Relaxed structures: PdNi7Ge4Si4

Biaxial strain was applied to PdNi7Ge4Si4 in the (001) plane. Positive strain is tensile. Indices refer to the conventional cell of the ordered crystal (Pm). The atoms and the rest of the lattice relaxed, so that the only stress is the imposed one.

PdNi7Ge4Si4 (Pm), +0.75% biaxial strain in the (001) plane, relaxed in PBE:
{"group": "Pm", "cell": {"a": 5.857, "b": 3.425, "c": 10.721, "beta": 90.03}, "sites": [["Ge", "1a", 0.5918, 0, 0.9111], ["Ge", "1a", 0.914, 0, 0.1625], ["Ge", "1b", 0.0657, 0.5, 0.8492], ["Ge", "1b", 0.0895, 0.5, 0.3444], ["Ni", "1a", 0.195, 0, 0.4972], ["Ni", "1a", 0.1965, 0, 0.0054], ["Ni", "1a", 0.3207, 0, 0.2458], ["Ni", "1b", 0.6789, 0.5, 0.2586], ["Ni", "1b", 0.6959, 0.5, 0.7405], ["Ni", "1b", 0.8026, 0.5, 0.4998], ["Ni", "1b", 0.8039, 0.5, 0.0132], ["Pd", "1a", 0.313, 0, 0.7402], ["Si", "1a", 0.5794, 0, 0.4069], ["Si", "1a", 0.9074, 0, 0.6481], ["Si", "1b", 0.4185, 0.5, 0.0972], ["Si", "1b", 0.427, 0.5, 0.5799]]}

PdNi7Ge4Si4 (Pm), +1.5% biaxial strain in the (001) plane, relaxed in PBE:
{"group": "Pm", "cell": {"a": 5.901, "b": 3.45, "c": 10.634, "beta": 90.01}, "sites": [["Ge", "1a", 0.5922, 0, 0.0889], ["Ge", "1a", 0.9134, 0, 0.838], ["Ge", "1b", 0.0667, 0.5, 0.1507], ["Ge", "1b", 0.0896, 0.5, 0.6554], ["Ni", "1a", 0.1967, 0, 0.5032], ["Ni", "1a", 0.198, 0, 0.9946], ["Ni", "1a", 0.3198, 0, 0.7539], ["Ni", "1b", 0.6797, 0.5, 0.7415], ["Ni", "1b", 0.6966, 0.5, 0.2589], ["Ni", "1b", 0.801, 0.5, 0.5002], ["Ni", "1b", 0.8021, 0.5, 0.9874], ["Pd", "1a", 0.3123, 0, 0.2595], ["Si", "1a", 0.5801, 0, 0.5933], ["Si", "1a", 0.9071, 0, 0.3522], ["Si", "1b", 0.4178, 0.5, 0.9025], ["Si", "1b", 0.4269, 0.5, 0.4199]]}

PdNi7Ge4Si4 (Pm), +2.25% biaxial strain in the (001) plane, relaxed in PBE:
{"group": "Pm", "cell": {"a": 5.944, "b": 3.476, "c": 10.54, "beta": 90.07}, "sites": [["Ge", "1a", 0.5922, 0, 0.089], ["Ge", "1a", 0.9126, 0, 0.8387], ["Ge", "1b", 0.0678, 0.5, 0.1504], ["Ge", "1b", 0.0897, 0.5, 0.6551], ["Ni", "1a", 0.1989, 0, 0.5037], ["Ni", "1a", 0.2, 0, 0.9944], ["Ni", "1a", 0.3186, 0, 0.7535], ["Ni", "1b", 0.6808, 0.5, 0.7417], ["Ni", "1b", 0.6976, 0.5, 0.2583], ["Ni", "1b", 0.7991, 0.5, 0.5], ["Ni", "1b", 0.7997, 0.5, 0.9881], ["Pd", "1a", 0.3113, 0, 0.2592], ["Si", "1a", 0.5808, 0, 0.5936], ["Si", "1a", 0.907, 0, 0.3527], ["Si", "1b", 0.417, 0.5, 0.902], ["Si", "1b", 0.427, 0.5, 0.4196]]}

PdNi7Ge4Si4 (Pm), +2.25% biaxial strain in the (001) plane, other dimensions held, relaxed in PBE:
{"group": "Pm", "cell": {"a": 5.944, "b": 3.476, "c": 10.808, "beta": 90.07}, "sites": [["Ge", "1a", 0.5916, 0, 0.9102], ["Ge", "1a", 0.9135, 0, 0.1614], ["Ge", "1b", 0.0666, 0.5, 0.8504], ["Ge", "1b", 0.0891, 0.5, 0.3456], ["Ni", "1a", 0.1982, 0, 0.4975], ["Ni", "1a", 0.1992, 0, 0.0068], ["Ni", "1a", 0.3191, 0, 0.2467], ["Ni", "1b", 0.6799, 0.5, 0.2583], ["Ni", "1b", 0.6985, 0.5, 0.739], ["Ni", "1b", 0.7992, 0.5, 0.499], ["Ni", "1b", 0.8009, 0.5, 0.0125], ["Pd", "1a", 0.3116, 0, 0.7406], ["Si", "1a", 0.579, 0, 0.4059], ["Si", "1a", 0.908, 0, 0.6467], ["Si", "1b", 0.4184, 0.5, 0.0987], ["Si", "1b", 0.4271, 0.5, 0.5809]]}
